Computed properties of Ge2Sn2S3Se (R-3m)

This crystal was modelled from Pb2Sn2S3Se (R-3m; itself made from Pb4S3Se by substitution) by replacing Pb by Ge.

Method
The geometry is from r2SCAN (VASP, 500 eV cutoff) under symmetry constraints. Values from PBEsol (VASP) and the machine-learned potential PET-OMAD-S follow a separate relaxation.

Computing times, on virtual CPUs of a shared AMD EPYC server
Method | k-points | One run
r2SCAN (VASP) | 11×11×11 | 4.2 min on 12 CPUs
PBEsol (VASP) | 11×11×11 | 2.9 min on 6 CPUs
PET-OMAD-S | n/a | under 1 s on 1 CPU
One run is the wall time to compute the 8-atom cell from scratch, at fixed geometry with those k-points, plus any analysis of its bands, orbitals and charges, which differs between methods.

A machine-learned potential finds that this structure, once disturbed, distorts and gains at least 14 meV per atom. The formation energy's elemental references include the S8 molecule.

Structure
{"space_group": "R-3m (No. 166, hexagonal axes)", "abc_angstrom": [3.987, 3.987, 39.398], "angles": [90, 90, 120], "sites": [["S", "6c", 0, 0, 0.2424], ["S", "3b", 0, 0, 0.5], ["Se", "3a", 0, 0, 0], ["Sn", "6c", 0, 0, 0.3807], ["Ge", "6c", 0, 0, 0.1291]]}

Sn has 3 S at 2.87 and 3 Se at 2.96 Å; Ge has 6 S at 2.74 to 2.75 Å.

Properties
Property | Method and value
Formation energy (eV/atom) | r2SCAN gives −0.248, PBEsol gives −0.338, PET-OMAD-S gives −0.347
Volume per atom (Å³) | r2SCAN gives 22.60, PBEsol gives 21.86, PET-OMAD-S gives 21.79
Bulk modulus (GPa) | PET-OMAD-S gives 62

It has no band gap in r2SCAN.

Stability
At 0 K, PET-OMAD-S finds it unstable, with imaginary vibration at the zone centre (down to 67i cm⁻¹).